Monoclinic Sr2Pb4Te3Se3 from first principles

This crystal was built from SrSn2Te3 (P-3m1) by replacing Sn by Pb, then replacing 50% of the Te by Se in an ordered pattern.

Structure relaxed by HSE06 in our DFT code. Relaxed separately: r2SCAN (our DFT code) and the machine-learned potential MACE-MPA-0.

Computing times, on virtual CPUs of a shared AMD EPYC server
Method | k-points | One run
HSE06 (our DFT code) | 5×5×5 | 1.7 min on 12 CPUs
r2SCAN (our DFT code) | 5×5×5 | 3.4 min on 2 CPUs
GLLB-SC (GPAW) | 5×5×5 | not given
HISS (our DFT code) | 4×4×4 | 2.7 min on 8 CPUs
MACE-MPA-0 | n/a | under 1 s on 1 CPU
One run is the wall time to compute the 12-atom cell from scratch, at fixed geometry with those k-points, plus any analysis of its bands, orbitals and charges, which differs between methods. Semilocal runs correct the energies, forces and stresses of HISS (our DFT code) for a coarse k-mesh, and a single run's time leaves them out.

Spin-orbit coupling is left out of the properties listed below, though the crystal holds Pb and Te.

The crystal is monoclinic, C2/m (No. 12), with a = 23.492 Å, b = 4.525 Å, c = 7.879 Å, β = 109.5°. Its sites are Sr 4i (0.2443, 0, 0.221); Pb 4i (0.0810, 0, 0.742), 4i (0.5830, 0, 0.256); Te 2a (0, 0, 0), 4i (0.1682, 0, 0.505); Se 2d (0, 1/2, 1/2), 4i (0.3367, 0, 0.009). Sr has 3 Se at 3.12 to 3.15 and 3 Te at 3.30 to 3.32 Å.

Property | HSE06 | r2SCAN | MACE-MPA-0
Band gap (eV) | 1.30 | 1.14 | n/a
Formation energy (eV/atom) | −1.024 | −1.097 | −0.944
Volume per atom (Å³) | 32.89 | 33.05 | 33.65
Bulk modulus (GPa) | n/a | n/a | 38
Harmonic-mean electron mass (m_e) | n/a | 0.247 | n/a
Harmonic-mean hole mass (m_e) | n/a | 0.25 | n/a

In HSE06 the gap is direct in this ordered cell. PBEsol in our DFT code disagrees on the band gap, giving 0.67 eV. LDA in the program VASP disagrees on the band gap, giving 0.69 eV.

At 0 K, MACE-MPA-0 finds no imaginary vibration in a supercell of 48 atoms. Its HSE06 energy of mixing from SrPb2Te3 and SrPb2Se3 in the P-3m1 structure is +22 meV/atom.